Relaxed structures: Sn3AsTe2

In Sn3AsTe2, one Te atom in 12 was replaced by P, Cl or Se. All runs used one cell of 36 atoms, in which the atoms and the lattice relaxed.

Sn3AsTe2 (P-1), relaxed in PBEsol:
{"group": "P-1", "cell": {"a": 6.037, "b": 7.542, "c": 8.527, "alpha": 73.42, "beta": 89.7, "gamma": 66.45}, "sites": [["As", "2i", 0.4991, 0, 0.25], ["Sn", "2i", 0.0002, 0, 0.25], ["Sn", "2i", 0.3545, 0.2913, 0.427], ["Sn", "2i", 0.3546, 0.2913, 0.9271], ["Te", "2i", 0.1727, 0.6545, 0.0862], ["Te", "2i", 0.1729, 0.6544, 0.5862]]}

P substituting for Te in Sn3AsTe2 (P-1), 1 in 12, relaxed in PBEsol:
36
Lattice="4.2104 -3.004 8.0678 -2.6199 5.9968 8.0567 -6.8545 -9.0191 0.0028" pbc="T T T"
Sn -5.024 -6.237 0.538
Sn -0.423 0.001 1.925
Te -3.471 -6.008 3.319
Sn -3.115 -2.989 3.429
Sn -6.356 -6.022 4.617
Te -6.016 -3.013 4.711
Sn 0.417 -3.012 4.683
Te 0.815 -0.009 4.726
Sn -1.97 -6.042 6.054
As -2.073 -3.014 6.09
Sn -1.968 -0.017 6.057
As -1.957 3.005 6.075
Te -4.785 -6.02 7.354
Te 2.068 -3.007 7.365
Te -4.778 -0.005 7.356
Sn -4.44 -9.03 7.47
Sn -4.687 -3.012 7.572
P -7.373 -3.019 8.739
Sn -0.812 -3.013 8.651
Sn -0.74 3.216 8.725
Te -0.517 -6.075 8.758
Te -0.487 0.05 8.755
As -3.275 -9.034 10.064
Sn -3.313 -6.026 10.086
As -3.296 -3.011 10.062
Sn -3.257 0.001 10.066
As -3.264 3.003 10.077
Sn -5.857 -3.025 11.315
Te 0.793 -2.999 11.372
Te -6.097 -6.017 11.458
Sn 1.129 0 11.515
Sn -2.131 -3.012 12.651
Te -1.797 -0.009 12.785
As -4.63 -3.041 14.04
Sn -4.455 -6.03 14.335
Sn -0.232 -0.004 15.557

Cl substituting for Te in Sn3AsTe2 (P-1), 1 in 12, relaxed in PBEsol:
36
Lattice="4.284 -3.0227 8.1247 -2.6478 6.0169 8.0978 -6.9384 -9.0445 -0.0043" pbc="T T T"
Sn -5.067 -6.095 0.632
Sn -0.737 -0.009 2.039
Te -3.522 -6.041 3.344
Sn -3.135 -3.03 3.455
Sn -6.434 -6.037 4.632
Sn 0.523 -3.024 4.63
Te 0.835 -0.009 4.746
Te -6.099 -3.021 4.758
As -1.998 -9.039 6.09
Sn -1.974 -6.046 6.095
As -1.983 -3.013 6.083
Sn -1.968 -0.015 6.087
As -1.985 3.016 6.085
Te -4.821 -6.014 7.422
Te 2.09 -3.015 7.417
Te -4.823 -0.014 7.396
Sn -4.501 -9.042 7.531
Sn -4.402 -3.02 7.471
Sn -0.819 -3.026 8.712
Sn -0.803 3.058 8.669
Te -0.497 -6.099 8.803
Cl -7.494 -3.02 8.77
Te -0.495 0.051 8.833
As -3.318 -9.062 10.138
Sn -3.292 -6.056 10.131
As -3.323 -3.027 10.135
Sn -3.318 -0.012 10.134
As -3.312 3 10.123
Te -6.131 -6.034 11.498
Te 0.828 -3.029 11.461
Sn -5.761 -3.023 11.639
Sn 1.154 -0.013 11.572
Sn -2.182 -3.039 12.774
Te -1.812 -0.026 12.862
Sn -4.683 -6.053 14.142
Sn -0.181 -0.025 15.616

Se substituting for Te in Sn3AsTe2 (P-1), 1 in 12, relaxed in PBEsol:
36
Lattice="4.2612 -3.0326 8.1013 -2.6409 5.997 8.0634 -6.8953 -9.0245 0.0111" pbc="T T T"
Sn -5.043 -6.13 0.607
Sn -0.574 -0.007 1.978
Te -3.496 -6.027 3.336
Sn -3.116 -3.012 3.456
Sn -6.393 -6.028 4.635
Te -6.071 -3.02 4.728
Sn 0.495 -3.024 4.658
Te 0.819 -0.014 4.729
Sn -1.961 -6.047 6.085
As -2.02 -3.017 6.09
Sn -1.966 -0.02 6.071
As -1.982 3.001 6.064
Te -4.811 -6.033 7.387
Te 2.086 -3.029 7.391
Te -4.817 -0.016 7.366
Sn -4.448 -9.047 7.512
Sn -4.496 -3.028 7.51
Se -7.475 -3.031 8.733
Sn -0.797 -3.032 8.696
Sn -0.773 3.094 8.692
Te -0.506 -6.082 8.788
Te -0.494 0.019 8.784
As -3.297 -9.056 10.114
Sn -3.296 -6.055 10.115
As -3.31 -3.033 10.099
Sn -3.284 -0.021 10.095
As -3.3 2.985 10.087
Te 0.809 -3.035 11.424
Te -6.128 -6.042 11.463
Sn -5.776 -3.046 11.523
Sn 1.151 -0.03 11.547
Sn -2.127 -3.041 12.711
Te -1.818 -0.036 12.812
As -4.627 -3.043 14.113
Sn -4.555 -6.058 14.24
Sn -0.193 -0.043 15.589
